Tetragonal LaAu2Sn2 from first principles

This crystal was modelled from SrAu2Sn2 (P4/nmm) by replacing Sr by La.

How was it computed?
r2SCAN: meta-GGA DFT (VASP), gave the structure
PBEsol: plane-wave DFT (GPAW), relaxed for itself
PET-MAD-S 1.6: machine-learned potential, relaxed for itself

Computing times, on virtual CPUs of a shared AMD EPYC server
Method | k-points | One run
r2SCAN (VASP) | 7×7×3 | not given
r2SCAN (GPAW) | 7×7×3 | 20 min on 8 CPUs
PBEsol (GPAW) | 7×7×3 | 4.2 min on 4 CPUs
OFR2 (VASP) | 7×7×3 | not given
PET-MAD-S 1.6 | n/a | under 1 s on 1 CPU
One run is the wall time to compute the 10-atom cell from scratch, at fixed geometry with those k-points, plus any analysis of its bands, orbitals and charges, which differs between methods.

A machine-learned potential finds that this structure, once disturbed, distorts and gains at least 5 meV per atom. The density of states is a broadened average over interpolated bands, and can be 20% or more from the value at the Fermi level itself.

Where are the atoms?
{"space_group": "P4/nmm (No. 129, origin choice 1)", "abc_angstrom": [4.681, 4.681, 11.195], "angles": [90, 90, 90], "sites": [["La", "2c", 0.5, 0, 0.236], ["Sn", "2b", 0, 0, 0.5], ["Sn", "2c", 0, 0.5, 0.1289], ["Au", "2a", 0, 0, 0], ["Au", "2c", 0, 0.5, 0.3643]]}

What does the calculation predict?
Property | Method and value
Formation energy (eV/atom) | r2SCAN gives −0.675, PBEsol gives −0.676, PET-MAD-S 1.6 gives −0.635
Volume per atom (Å³) | r2SCAN gives 24.53, PBEsol gives 23.87, PET-MAD-S 1.6 gives 24.19
Density of states within 0.4 eV of E_F (states/eV per atom) | r2SCAN gives 0.36, PBEsol gives 0.37

It has no band gap in r2SCAN.

What is known of its stability?
At 0 K, PET-MAD-S 1.6 finds a vibration that is very soft or unstable.